Computed properties of Zn3CdBi (P21/m)

This crystal was derived from In3SnBi (P21/m) by replacing Sn by Cd, then replacing In by Zn.

Structure relaxed by PBEsol in our DFT code. Relaxed separately: BEEF-vdW (VASP).

Computing times, on virtual CPUs of a shared AMD EPYC server
Method | k-points | One run
PBEsol (our DFT code) | 7×7×3 | 44 s on 1 CPU
BEEF-vdW (VASP) | 7×7×3 | not given
r2SCAN (GPAW) | 7×7×3 | not given
One run is the wall time to compute the 10-atom cell from scratch, at fixed geometry with those k-points, plus any analysis of its bands, orbitals and charges, which differs between methods.

An atom moved by 1.0 Å as the cell relaxed, so its bonds may not be those that it was built with. The cell's proportions changed by 34% as it relaxed. PBEsol: This metal's shear constants change too much with the k-mesh or smearing to give. BEEF-vdW is a GGA with nonlocal correlation for dispersion forces, fitted with surface chemistry in mind. The density of states is a broadened average over interpolated bands, and can be 20% or more from the value at the Fermi level itself.

data_Zn3CdBi
_symmetry_space_group_name_H-M 'P21/m'
_symmetry_Int_Tables_number 11
_cell_length_a 4.156
_cell_length_b 4.105
_cell_length_c 11.302
_cell_angle_alpha 90
_cell_angle_beta 94.05
_cell_angle_gamma 90
loop_
_atom_site_label
_atom_site_fract_x
_atom_site_fract_y
_atom_site_fract_z
Zn1 0.229 0.25 0.8291
Zn2 0.2754 0.75 0.314
Zn3 0.761 0.25 0.3157
Cd1 0.2519 0.25 0.4935
Bi1 0.2746 0.25 0.0938

In PBEsol it is unstable against its elements.

Method | Formation energy (eV/atom) | Volume per atom (Å³) | Density of states at E_F (states/eV per atom) | Highest phonon at Γ (cm⁻¹)
PBEsol | 0.116 | 19.23 | 0.34 | 168
BEEF-vdW | n/a | 21.46 | 0.38 | n/a

It has no band gap in PBEsol, and the states at the Fermi level are mainly Bi p, Zn s and Zn p. Local-orbital LDA in the program SIESTA has no result, as its relaxation didn't settle in 14 steps. r2SCAN in our DFT code has no result, as its relaxation didn't settle in 14 steps.